Sc3CoCd (P63/mmc)

Sc3CoCd was derived from Sc3CoIn (P63/mmc) by replacing In by Cd.

VASP relaxed the cell in r2SCAN, with PBE PAW potentials (Sc_sv, Co, Cd), a 450 eV cutoff, Gaussian smearing of 0.1 eV. That geometry also served for the hybrid HSE06 (VASP). A copy was also relaxed with PBEsol (VASP) and the machine-learned potential MACE-MPA-0.

Computing times, on virtual CPUs of a shared AMD EPYC server
Method | k-points | One run
r2SCAN (VASP) | 5×5×6 | 4.4 min on 2 CPUs
PBEsol (VASP) | 5×5×6 | 2.1 min on 1 CPU
SCAN (VASP) | 5×5×6 | 7.1 min on 2 CPUs
mBEEF (VASP) | 5×5×6 | 5.2 min on 2 CPUs
HSE06 (VASP) | 6×6×6 | 29 min on 16 CPUs
MACE-MPA-0 | n/a | under 1 s on 1 CPU
One run is the wall time to compute the 10-atom cell from scratch, at fixed geometry with those k-points, plus any analysis of its bands, orbitals and charges, which differs between methods. HSE06 (VASP) takes its exact exchange from every second k-point along each axis.

The properties listed below are for a state with no moment on Co. HSE06 tends to make a metal's bands too wide and its moments too large, so a GGA is often nearer to measurement. The density of states is a broadened average over interpolated bands, and can be 20% or more from the value at the Fermi level itself.

{"space_group": "P63/mmc (No. 194)", "abc_angstrom": [6.869, 6.869, 5.132], "angles": [90, 90, 120], "sites": [["Sc", "6h", 0.1781, 0.3562, 0.25], ["Co", "2a", 0, 0, 0], ["Cd", "2d", 0.6667, 0.3333, 0.25]]}

At 0 K, MACE-MPA-0 finds it unstable, with imaginary vibration at the zone centre (down to 53i cm⁻¹).

Formation energy (eV/atom): r2SCAN gives −0.176, PBEsol gives −0.218, MACE-MPA-0 gives −0.199
Volume per atom (Å³): r2SCAN gives 20.97, PBEsol gives 20.30, MACE-MPA-0 gives 21.10
Bulk modulus (GPa): MACE-MPA-0 gives 46
Density of states at E_F (states/eV per atom): r2SCAN gives 1.12, HSE06 gives 0.72, PBEsol gives 1.22

It has no band gap in r2SCAN, and the states at the Fermi level are mainly Sc d. It has none in HSE06 either. PBEsol in the program GPAW has no result, as it didn't converge within the allowed steps. WC in the program GPAW has no result, as it didn't converge within the allowed steps.